Relaxed structures: K3NaTe2O6

Biaxial strain was applied to K3NaTe2O6 in the (0001) plane. Positive strain is tensile. Indices refer to the conventional cell of the ordered crystal (P-3). The atoms and the rest of the lattice relaxed, so that the only stress is the imposed one.

K3NaTe2O6 (P-3), relaxed in PBEsol (GPAW):
{"group": "P-3", "cell": {"a": 6.097, "c": 6.715}, "sites": [["K", "1b", 0, 0, 0.5], ["K", "2d", "1/3", "2/3", 0.6111], ["Na", "1a", 0, 0, 0], ["O", "6g", 0.1, 0.7314, 0.2413], ["Te", "2d", "1/3", "2/3", 0.1118]]}

K3NaTe2O6 (P-3), relaxed in r2SCAN+D4 (VASP):
{"group": "P-3", "cell": {"a": 6.08, "c": 6.73}, "sites": [["K", "1b", 0, 0, 0.5], ["K", "2d", "1/3", "2/3", 0.6096], ["Na", "1a", 0, 0, 0], ["O", "6g", 0.1053, 0.7384, 0.2406], ["Te", "2d", "1/3", "2/3", 0.1109]]}

K3NaTe2O6 (P-3), -1.2% biaxial strain in the (0001) plane, relaxed in PBEsol (GPAW):
{"group": "P-3", "cell": {"a": 6.024, "c": 6.736}, "sites": [["K", "1b", 0, 0, 0.5], ["K", "2d", "1/3", "2/3", 0.61], ["Na", "1a", 0, 0, 0], ["O", "6g", 0.0973, 0.7312, 0.2399], ["Te", "2d", "1/3", "2/3", 0.1101]]}

K3NaTe2O6 (P-3), -1.2% biaxial strain in the (0001) plane, relaxed in r2SCAN+D4 (VASP):
{"group": "P-3", "cell": {"a": 6.007, "c": 6.755}, "sites": [["K", "1b", 0, 0, 0.5], ["K", "2d", "1/3", "2/3", 0.6087], ["Na", "1a", 0, 0, 0], ["O", "6g", 0.1025, 0.7383, 0.2393], ["Te", "2d", "1/3", "2/3", 0.1094]]}

K3NaTe2O6 (P-3), -2.4% biaxial strain in the (0001) plane, relaxed in PBEsol (GPAW):
{"group": "P-3", "cell": {"a": 5.951, "c": 6.764}, "sites": [["K", "1b", 0, 0, 0.5], ["K", "2d", "1/3", "2/3", 0.6091], ["Na", "1a", 0, 0, 0], ["O", "6g", 0.0946, 0.7313, 0.2387], ["Te", "2d", "1/3", "2/3", 0.1087]]}

K3NaTe2O6 (P-3), -2.4% biaxial strain in the (0001) plane, relaxed in r2SCAN+D4 (VASP):
{"group": "P-3", "cell": {"a": 5.934, "c": 6.785}, "sites": [["K", "1b", 0, 0, 0.5], ["K", "2d", "1/3", "2/3", 0.608], ["Na", "1a", 0, 0, 0], ["O", "6g", 0.0999, 0.7384, 0.2382], ["Te", "2d", "1/3", "2/3", 0.1082]]}

K3NaTe2O6 (P-3), -3.6% biaxial strain in the (0001) plane, relaxed in PBEsol (GPAW):
{"group": "P-3", "cell": {"a": 5.877, "c": 6.798}, "sites": [["K", "1b", 0, 0, 0.5], ["K", "2d", "1/3", "2/3", 0.6081], ["Na", "1a", 0, 0, 0], ["O", "6g", 0.0921, 0.7315, 0.2376], ["Te", "2d", "1/3", "2/3", 0.1076]]}

K3NaTe2O6 (P-3), -3.6% biaxial strain in the (0001) plane, relaxed in r2SCAN+D4 (VASP):
{"group": "P-3", "cell": {"a": 5.861, "c": 6.825}, "sites": [["K", "1b", 0, 0, 0.5], ["K", "2d", "1/3", "2/3", 0.6073], ["Na", "1a", 0, 0, 0], ["O", "6g", 0.0974, 0.7386, 0.2373], ["Te", "2d", "1/3", "2/3", 0.1074]]}

K3NaTe2O6 (P-3), -3.6% biaxial strain in the (0001) plane, other dimensions held, relaxed in PBEsol (GPAW):
{"group": "P-3", "cell": {"a": 5.877, "c": 6.715}, "sites": [["K", "1b", 0, 0, 0.5], ["K", "2d", "1/3", "2/3", 0.6048], ["Na", "1a", 0, 0, 0], ["O", "6g", 0.091, 0.7295, 0.2363], ["Te", "2d", "1/3", "2/3", 0.1039]]}

K3NaTe2O6 (P-3), -3.6% biaxial strain in the (0001) plane, other dimensions held, relaxed in r2SCAN+D4 (VASP):
{"group": "P-3", "cell": {"a": 5.861, "c": 6.73}, "sites": [["K", "1b", 0, 0, 0.5], ["K", "2d", "1/3", "2/3", 0.6038], ["Na", "1a", 0, 0, 0], ["O", "6g", 0.0964, 0.7368, 0.236], ["Te", "2d", "1/3", "2/3", 0.1036]]}
